CuGaGe (P63mc)

CuGaGe was modelled from LiGaGe (P63mc) by replacing Li by Cu.

Method
PBEsol: plane-wave DFT, gave the structure
PET-OMat-S: machine-learned potential, relaxed for itself

Computing times, on virtual CPUs of a shared Intel Xeon (Granite Rapids) server
Method | k-points | One run
PBEsol | 10×10×5 | 55 s on 1 CPU
PET-OMat-S | n/a | under 1 s on 1 CPU
One run is the wall time to compute the 6-atom cell from scratch, at fixed geometry with those k-points, plus any analysis of its bands, orbitals and charges, which differs between methods.

An atom moved by 1.1 Å as the cell relaxed, so its bonds may not be those that it was built with. The plasma energy is the unscreened one, from the bands' slopes on the Fermi surface, which was sampled on a fine grid of its own, and not on the k-mesh. It is not the plasmon's energy, which is shifted by transitions between bands. Among metals that have been measured, Drude fits to optical data mostly come within 10% of such values for simple and noble metals. They are up to about 40% lower for transition metals and their compounds, and lower still for strongly correlated ones. The mean over directions is a root mean square. The product ρλ of resistivity and mean free path follows from the Fermi surface alone, which was sampled on a fine grid of its own, and not on the k-mesh. It assumes one mean free path λ for all electrons, and gives neither ρ nor λ by itself. The smaller it is, the less resistivity a thin film's or wire's surfaces add. As a guide to real films it is rough: among metals that have been measured, fits to resistivity against thickness match it for some, and are larger for most, at times tenfold. The mean over directions is a harmonic one, and can be far from the value in any one direction: here the values in the basal plane and along c differ by a factor of up to 1.5.

Structure
data_CuGaGe
_symmetry_space_group_name_H-M 'P63mc'
_symmetry_Int_Tables_number 186
_cell_length_a 4.158
_cell_length_b 4.158
_cell_length_c 7.218
_cell_angle_alpha 90
_cell_angle_beta 90
_cell_angle_gamma 120
loop_
_atom_site_label
_atom_site_fract_x
_atom_site_fract_y
_atom_site_fract_z
Cu1 0 0 0.408
Ga1 0.3333 0.6667 0.0006
Ge1 0.3333 0.6667 0.3414

Properties
Formation energy (eV/atom): PBEsol gives 0.057, PET-OMat-S gives 0.052
Volume per atom (Å³): PBEsol gives 18.01, PET-OMat-S gives 18.92
Drude plasma energy (mean over directions), in eV: PBEsol gives 4.81
Resistivity times mean free path, ρλ (mean over directions), in 10⁻¹⁶ Ω m²: PBEsol gives 18.6

It has no band gap in PBEsol.

Stability
At 0 K, PBEsol finds an imaginary vibration in a supercell of 108 atoms, which may only come from too few k-points. In PBEsol it is unstable against its elements.